Relaxed structures: Hf2N2S

The amount of C in Hf2N2S was varied, by putting it in place of one N atom in cells of 30, 15 and 10 atoms. In each cell the atoms and the lattice relaxed.

Hf2N2S (P-3m1), relaxed in PBE (VASP):
{"group": "P-3m1", "cell": {"a": 3.588, "c": 6.426}, "sites": [["Hf", "2d", "1/3", "2/3", 0.2967], ["N", "2d", "1/3", "2/3", 0.6346], ["S", "1a", 0, 0, 0]]}

C substituting for N in Hf2N2S (P-3m1), 8.33% C, spin-polarized, relaxed in PBE (VASP):
{"group": "P31m", "cell": {"a": 6.229, "c": 12.868}, "sites": [["C", "1a", 0, 0, 0.1788], ["Hf", "1a", 0, 0, 0.351], ["Hf", "1a", 0, 0, 0.8515], ["Hf", "2b", "1/3", "2/3", 0.3519], ["Hf", "2b", "1/3", "2/3", 0.8512], ["Hf", "3c", 0, 0.6609, 0.1483], ["Hf", "3c", 0, 0.6668, 0.6484], ["N", "1a", 0, 0, 0.6825], ["N", "2b", "1/3", "2/3", 0.184], ["N", "2b", "1/3", "2/3", 0.6826], ["N", "3c", 0, 0.666, 0.3194], ["N", "3c", 0, 0.6666, 0.8169], ["S", "3c", 0, 0.3319, 0.9983], ["S", "3c", 0, 0.3334, 0.5009]]}

C substituting for N in Hf2N2S (P-3m1), 16.7% C, spin-polarized, relaxed in PBE (VASP):
{"group": "P31m", "cell": {"a": 6.246, "c": 6.436}, "sites": [["C", "1a", 0, 0, 0.3562], ["Hf", "1a", 0, 0, 0.7033], ["Hf", "2b", "1/3", "2/3", 0.703], ["Hf", "3c", 0, 0.6604, 0.2969], ["N", "2b", "1/3", "2/3", 0.3682], ["N", "3c", 0, 0.6665, 0.6375], ["S", "3c", 0, 0.3322, 0.9983]]}

C substituting for N in Hf2N2S (P-3m1), 25% C, spin-polarized, relaxed in PBE (VASP):
10
Lattice="3.6164 0 0 -1.8082 3.1319 0 0 0 12.8638" pbc="T T T"
Hf 0 2.088 1.913
C 1.808 1.044 2.344
N 0 2.088 4.118
Hf 1.808 1.044 4.542
S 0 0 6.442
Hf 0 2.088 8.354
N 1.808 1.044 8.774
N 0 2.088 10.502
Hf 1.808 1.044 10.951
S 0 0 12.811
